Relaxed structures: Mg4Rh5Zn

One point defect at a time was put into Mg4Rh5Zn: Mg vacancy (8-fold site); Zn vacancy. The perfect cell has 40 atoms. Its lattice was held, and the atoms relaxed.

Mg4Rh5Zn (P4/mmm), relaxed in PBEsol:
{"group": "P4/mmm", "cell": {"a": 3.061, "c": 15.306}, "sites": [["Mg", "2g", 0, 0, 0.1016], ["Mg", "2g", 0, 0, 0.3052], ["Rh", "1c", 0.5, 0.5, 0], ["Rh", "2h", 0.5, 0.5, 0.2031], ["Rh", "2h", 0.5, 0.5, 0.4077], ["Zn", "1b", 0, 0, 0.5]]}

A neutral Mg vacancy (8-fold site) in Mg4Rh5Zn (P4/mmm), 40-atom cell, relaxed in r2SCAN:
{"group": "I4mm", "cell": {"a": 6.141, "c": 30.676}, "sites": [["Mg", "2a", 0, 0, 0.155], ["Mg", "2a", 0, 0, 0.3473], ["Mg", "2a", 0, 0, 0.4545], ["Mg", "2a", 0, 0, 0.5509], ["Mg", "2a", 0, 0, 0.6474], ["Mg", "2a", 0, 0, 0.8481], ["Mg", "2a", 0, 0, 0.947], ["Mg", "4b", 0, 0.5, 0.0508], ["Mg", "4b", 0, 0.5, 0.1512], ["Mg", "4b", 0, 0.5, 0.3478], ["Mg", "4b", 0, 0.5, 0.4506], ["Rh", "8c", 0.2337, 0.2337, 0.099], ["Rh", "8c", 0.2344, 0.2344, 0.0025], ["Rh", "8c", 0.2459, 0.2459, 0.703], ["Rh", "8c", 0.2459, 0.2459, 0.3993], ["Rh", "8c", 0.2493, 0.2493, 0.2962], ["Zn", "2a", 0, 0, 0.2489], ["Zn", "2a", 0, 0, 0.7505], ["Zn", "4b", 0, 0.5, 0.2495]]}

A neutral Mg vacancy (8-fold site) in Mg4Rh5Zn (P4/mmm), 40-atom cell, relaxed in PBEsol:
{"group": "I4mm", "cell": {"a": 6.122, "c": 30.612}, "sites": [["Mg", "2a", 0, 0, 0.1557], ["Mg", "2a", 0, 0, 0.3469], ["Mg", "2a", 0, 0, 0.4552], ["Mg", "2a", 0, 0, 0.551], ["Mg", "2a", 0, 0, 0.6468], ["Mg", "2a", 0, 0, 0.8481], ["Mg", "2a", 0, 0, 0.9462], ["Mg", "4b", 0, 0.5, 0.0508], ["Mg", "4b", 0, 0.5, 0.1512], ["Mg", "4b", 0, 0.5, 0.3477], ["Mg", "4b", 0, 0.5, 0.4507], ["Rh", "8c", 0.2304, 0.2304, 0.0987], ["Rh", "8c", 0.2311, 0.2311, 0.003], ["Rh", "8c", 0.2445, 0.2445, 0.3993], ["Rh", "8c", 0.2448, 0.2448, 0.7032], ["Rh", "8c", 0.2491, 0.2491, 0.2958], ["Zn", "2a", 0, 0, 0.2486], ["Zn", "2a", 0, 0, 0.7507], ["Zn", "4b", 0, 0.5, 0.2495]]}

A neutral Zn vacancy in Mg4Rh5Zn (P4/mmm), 40-atom cell, relaxed in r2SCAN:
{"group": "I4/mmm", "cell": {"a": 6.141, "c": 30.676}, "sites": [["Mg", "4e", 0, 0, 0.0989], ["Mg", "4e", 0, 0, 0.1986], ["Mg", "4e", 0, 0, 0.3006], ["Mg", "4e", 0, 0, 0.4067], ["Mg", "8g", 0, 0.5, 0.0966], ["Mg", "8g", 0, 0.5, 0.1989], ["Rh", "8f", 0.25, 0.25, 0.25], ["Rh", "16m", 0.2389, 0.2389, 0.0447], ["Rh", "16m", 0.247, 0.247, 0.3521], ["Zn", "2b", 0, 0, 0.5], ["Zn", "4c", 0, 0.5, 0]]}

A neutral Zn vacancy in Mg4Rh5Zn (P4/mmm), 40-atom cell, relaxed in PBEsol:
{"group": "I4/mmm", "cell": {"a": 6.122, "c": 30.612}, "sites": [["Mg", "4e", 0, 0, 0.0995], ["Mg", "4e", 0, 0, 0.1983], ["Mg", "4e", 0, 0, 0.3004], ["Mg", "4e", 0, 0, 0.4074], ["Mg", "8g", 0, 0.5, 0.0964], ["Mg", "8g", 0, 0.5, 0.1988], ["Rh", "8f", 0.25, 0.25, 0.25], ["Rh", "16m", 0.2362, 0.2362, 0.0441], ["Rh", "16m", 0.2457, 0.2457, 0.3523], ["Zn", "2b", 0, 0, 0.5], ["Zn", "4c", 0, 0.5, 0]]}
